Relaxed structures: PbSe

One point defect at a time was put into PbSe: Se vacancy; Pb vacancy; H interstitial. The perfect cell has 32 atoms. Its lattice was held, and the atoms relaxed.

A neutral H interstitial in PbSe (Fm-3m), 32-atom cell, relaxed in PBE (GPAW):
{"group": "Fmm2", "cell": {"a": 12.416, "b": 17.559, "c": 17.559}, "sites": [["H", "4a", 0, 0, 0.9124], ["Pb", "8b", 0.25, 0.25, 0.2469], ["Pb", "8b", 0.25, 0.25, 0.4982], ["Pb", "8c", 0, 0.1212, 0.6244], ["Pb", "8c", 0, 0.1215, 0.3709], ["Pb", "8c", 0, 0.1318, 0.1229], ["Pb", "8c", 0, 0.1408, 0.8684], ["Pb", "8d", 0.245, 0, 0.4976], ["Pb", "8d", 0.2495, 0, 0.7485], ["Se", "4a", 0, 0, 0.2454], ["Se", "4a", 0, 0, 0.4976], ["Se", "4a", 0, 0, 0.7524], ["Se", "4a", 0, 0, 0.9991], ["Se", "8c", 0, 0.2472, 0.4986], ["Se", "8c", 0, 0.2477, 0.2452], ["Se", "16e", 0.2493, 0.1258, 0.8724], ["Se", "16e", 0.2498, 0.1243, 0.1223]]}
